Crystal record: Na2HfWO6 (R-3)

This crystal was built from Li2HfWO6 (R3; itself made from LiTaO3 by substitution) by replacing Li by Na.

How was it computed?
The geometry is from PBE (VASP, 520 eV cutoff) under symmetry constraints. Single-point runs followed with the hybrid HSEsol (VASP). Values from the machine-learned potential PET-OMat-S follow a separate relaxation.

Computing times, on virtual CPUs of a shared server
Method | k-points | One run
PBE (VASP) | 6×6×6 | 1.9 min on 1 CPU
HSEsol (VASP) | 3×3×3 | 4.3 min on 4 CPUs
PET-OMat-S | n/a | under 1 s on 1 CPU
One run is the wall time to compute the 10-atom cell from scratch, at fixed geometry with those k-points, plus any analysis of its bands, orbitals and charges, which differs between methods.

Spin-orbit coupling is left out of the properties listed below, though the crystal holds W.

Where are the atoms?
The crystal is trigonal (R-3). Its primitive cell in JSON:
{"lattice_angstrom": [[2.7837, 1.6072, 4.5921], [-2.7837, 1.6072, 4.5921], [0.0, -3.2144, 4.5921]], "species": ["Na", "Na", "O", "O", "O", "O", "O", "O", "Hf", "W"], "fractional": [[0.2469, 0.2469, 0.2469], [0.7484, 0.7484, 0.7484], [0.8195, 0.6939, 0.2375], [0.3014, 0.7578, 0.1757], [0.7578, 0.1757, 0.3014], [0.1757, 0.3014, 0.7578], [0.2375, 0.8195, 0.6939], [0.6939, 0.2375, 0.8195], [0.4977, 0.4977, 0.4977], [0.9976, 0.9976, 0.9976]]}

Na has 3 O at 2.44 Å; Hf has 6 O at 2.08 Å; W has 6 O at 1.94 Å.

What is known of its stability?
At 0 K, PET-OMat-S finds it unstable against strain.

What does the calculation predict?
Property | Method and value
Band gap (eV) | PBE gives 2.38, HSEsol gives 3.48
Formation energy (eV/atom) | PBE gives −2.558
Volume per atom (Å³) | PBE gives 12.33, PET-OMat-S gives 12.42

In PBE the gap is nearly direct; the valence edge is mainly O p; the conduction edge is mainly W d and Hf d.